Relaxed structures: Fe2SnGe

In Fe2SnGe, every Ge atom was replaced by Si or Pb. Each began in the structure of Fe2SnGe, and the atoms and the lattice relaxed within its symmetry.

Fe2SnSi (P-6m2), spin-polarized, relaxed in PBEsol (VASP):
{"group": "P-6m2", "cell": {"a": 4.909, "c": 8.632}, "sites": [["Fe", "6n", 0.0074, 0.5037, 0.2607], ["Si", "1d", "1/3", "2/3", 0.5], ["Si", "2g", 0, 0, 0.2598], ["Sn", "1c", "1/3", "2/3", 0], ["Sn", "1e", "2/3", "1/3", 0], ["Sn", "1f", "2/3", "1/3", 0.5]]}

Fe2SnSi (P-6m2), held on the lattice of Fe2SnGe, spin-polarized, relaxed in PBEsol (VASP):
{"group": "P-6m2", "cell": {"a": 4.981, "c": 8.697}, "sites": [["Fe", "6n", 0.0082, 0.5041, 0.261], ["Si", "1d", "1/3", "2/3", 0.5], ["Si", "2g", 0, 0, 0.2598], ["Sn", "1c", "1/3", "2/3", 0], ["Sn", "1e", "2/3", "1/3", 0], ["Sn", "1f", "2/3", "1/3", 0.5]]}
